Relaxed structures: Au2SnSb

Films of Au2SnSb with (11-20) faces were cut to different thicknesses. Each has the bulk's composition, and bare surfaces. Indices refer to the conventional cell of the ordered crystal (R-3m). The in-plane lattice was held at the bulk's, and all atoms relaxed.

The (11-20) surface of Au2SnSb (R-3m), 4.1 Å film, relaxed in r2SCAN:
8
Lattice="6.8223 0.0235 0 -2.4627 6.6235 0 0 0 15.0311" pbc="T T F"
Sn -1.231 3.312 6.235
Au 0.853 1.276 6.574
Au 3.507 5.371 6.574
Sb 3.411 0.012 7.228
Sb 2.18 3.324 7.803
Au 4.738 2.059 8.457
Au -0.379 4.588 8.457
Sn 0 0 8.796

The (11-20) surface of Au2SnSb (R-3m), 4.1 Å film, relaxed in PBEsol:
8
Lattice="6.7295 -0.0001 0 -2.4521 6.595 0 0 0 15.0311" pbc="T T F"
Sn -1.226 3.298 6.203
Au 0.811 1.242 6.567
Au 3.467 5.353 6.567
Sb 3.365 0 7.255
Sb 2.139 3.297 7.776
Au 4.693 2.056 8.464
Au -0.415 4.539 8.464
Sn 0 0 8.828

The (11-20) surface of Au2SnSb (R-3m), 6.1 Å film, relaxed in r2SCAN:
12
Lattice="6.8223 0.0235 0 -2.4627 6.6235 0 0 0 17.0622" pbc="T T F"
Sb 3.411 0.012 6.469
Au 1.092 1.68 6.547
Au 3.267 4.967 6.547
Sn -1.231 3.312 6.75
Sn 0 0 8.531
Au 4.408 1.542 8.531
Sb 2.18 3.324 8.531
Au -0.049 5.105 8.531
Sn -1.231 3.312 10.312
Au 1.092 1.68 10.516
Au 3.267 4.967 10.516
Sb 3.411 0.012 10.593

The (11-20) surface of Au2SnSb (R-3m), 6.1 Å film, relaxed in PBEsol:
12
Lattice="6.7295 -0.0001 0 -2.4521 6.595 0 0 0 17.0622" pbc="T T F"
Sb 3.365 0 6.453
Au 1.077 1.662 6.55
Au 3.2 4.933 6.55
Sn -1.226 3.298 6.76
Sn 0 0 8.531
Au 4.325 1.499 8.531
Sb 2.139 3.297 8.531
Au -0.047 5.096 8.531
Sn -1.226 3.298 10.302
Au 1.077 1.662 10.512
Au 3.2 4.933 10.512
Sb 3.365 0 10.609

The (11-20) surface of Au2SnSb (R-3m), 8.1 Å film, relaxed in r2SCAN:
16
Lattice="6.8223 0.0235 0 -2.4627 6.6235 0 0 0 19.0933" pbc="T T F"
Sb 3.411 0.012 6.489
Au 0.961 1.495 6.603
Au 3.399 5.152 6.603
Sn -1.231 3.312 6.699
Sb 2.18 3.324 8.324
Au 4.396 1.549 8.519
Au -0.036 5.098 8.519
Sn 0 0 8.812
Sn -1.231 3.312 10.281
Au 1.195 1.787 10.574
Au 3.164 4.86 10.574
Sb 3.411 0.012 10.769
Sn 0 0 12.395
Au 4.63 1.84 12.49
Au -0.271 4.807 12.49
Sb 2.18 3.324 12.605

The (11-20) surface of Au2SnSb (R-3m), 8.1 Å film, relaxed in PBEsol:
16
Lattice="6.7295 -0.0001 0 -2.4521 6.595 0 0 0 19.0933" pbc="T T F"
Sb 3.365 0 6.438
Au 0.779 1.242 6.62
Au 3.498 5.353 6.62
Sn -1.226 3.298 6.769
Sb 2.139 3.297 8.032
Au 4.23 1.424 8.572
Au 0.048 5.171 8.572
Sn 0 0 8.992
Sn -1.226 3.298 10.102
Au 1.274 1.873 10.522
Au 3.004 4.722 10.522
Sb 3.365 0 11.061
Sn 0 0 12.325
Au 4.724 2.056 12.473
Au -0.447 4.539 12.473
Sb 2.139 3.297 12.656
